Relaxed structures: Pt5Rh3

One point defect at a time was put into Pt5Rh3: Pt vacancy (next to 8 Pt and 4 Rh); Rh vacancy (next to 10 Pt and 2 Rh); O interstitial. The perfect cell has 32 atoms. Its lattice was held, and the atoms relaxed.

A neutral Pt vacancy (next to 8 Pt and 4 Rh) in Pt5Rh3 (I4/mmm), 32-atom cell, relaxed in PBEsol:
{"group": "I4/mmm", "cell": {"a": 7.738, "c": 15.451}, "sites": [["Pt", "2b", 0, 0, 0.5], ["Pt", "4d", 0, 0.5, 0.25], ["Pt", "16n", 0, 0.2436, 0.1213], ["Pt", "16n", 0, 0.2522, 0.375], ["Rh", "4c", 0, 0.5, 0], ["Rh", "4e", 0, 0, 0.2496], ["Rh", "8f", 0.25, 0.25, 0.25], ["Rh", "8h", 0.2475, 0.2475, 0]]}

A neutral Rh vacancy (next to 10 Pt and 2 Rh) in Pt5Rh3 (I4/mmm), 32-atom cell, relaxed in PBEsol:
{"group": "Fmmm", "cell": {"a": 10.943, "b": 10.943, "c": 15.451}, "sites": [["Pt", "8c", 0, 0.25, 0.25], ["Pt", "8g", 0.2464, 0, 0], ["Pt", "32p", 0.1223, 0.1231, 0.1225], ["Pt", "32p", 0.1264, 0.1256, 0.3749], ["Rh", "4b", 0, 0, 0.5], ["Rh", "8d", 0.25, 0, 0.25], ["Rh", "8e", 0.25, 0.25, 0], ["Rh", "8f", 0.25, 0.25, 0.25], ["Rh", "8h", 0, 0.2486, 0.5], ["Rh", "8i", 0, 0, 0.2495]]}

A neutral O interstitial in Pt5Rh3 (I4/mmm), 32-atom cell, relaxed in PBEsol:
33
Lattice="7.7379 0 0 0 0 -7.7379 -3.8689 7.7253 -3.8689" pbc="T T T"
Pt -0.155 7.559 -11.474
Rh 3.851 5.77 -9.701
Rh -0.036 5.747 -9.634
Pt -1.984 7.706 -9.642
Pt 1.931 1.919 -7.759
Pt 3.869 3.837 -7.761
Rh 1.961 5.75 -7.809
Pt -3.828 7.706 -7.799
Pt -0.002 7.721 -7.752
Pt 0.044 3.888 -7.726
Pt -1.926 5.765 -7.741
Rh 5.947 2.074 -7.605
Pt 2.078 7.559 -5.969
Rh 3.918 5.747 -5.851
Pt 5.792 0.001 -5.819
Rh 0.029 1.947 -5.785
Rh 3.861 1.925 -5.814
Pt -1.912 3.888 -5.77
Pt 1.938 3.87 -5.828
Rh 0.004 5.803 -5.81
Pt -1.938 7.721 -5.816
Rh 1.896 1.947 -3.918
Pt 5.793 1.919 -3.884
Pt -0.014 3.87 -3.877
Pt 3.835 3.897 -3.933
Rh -1.995 5.75 -3.854
Pt 1.916 5.814 -3.898
Rh 3.713 2.077 -2.102
Rh 0.001 1.925 -1.953
Pt 1.881 3.897 -1.979
Pt 5.791 3.837 -1.945
O 4.831 1.007 -0.983
Pt 7.733 0.001 -0.022
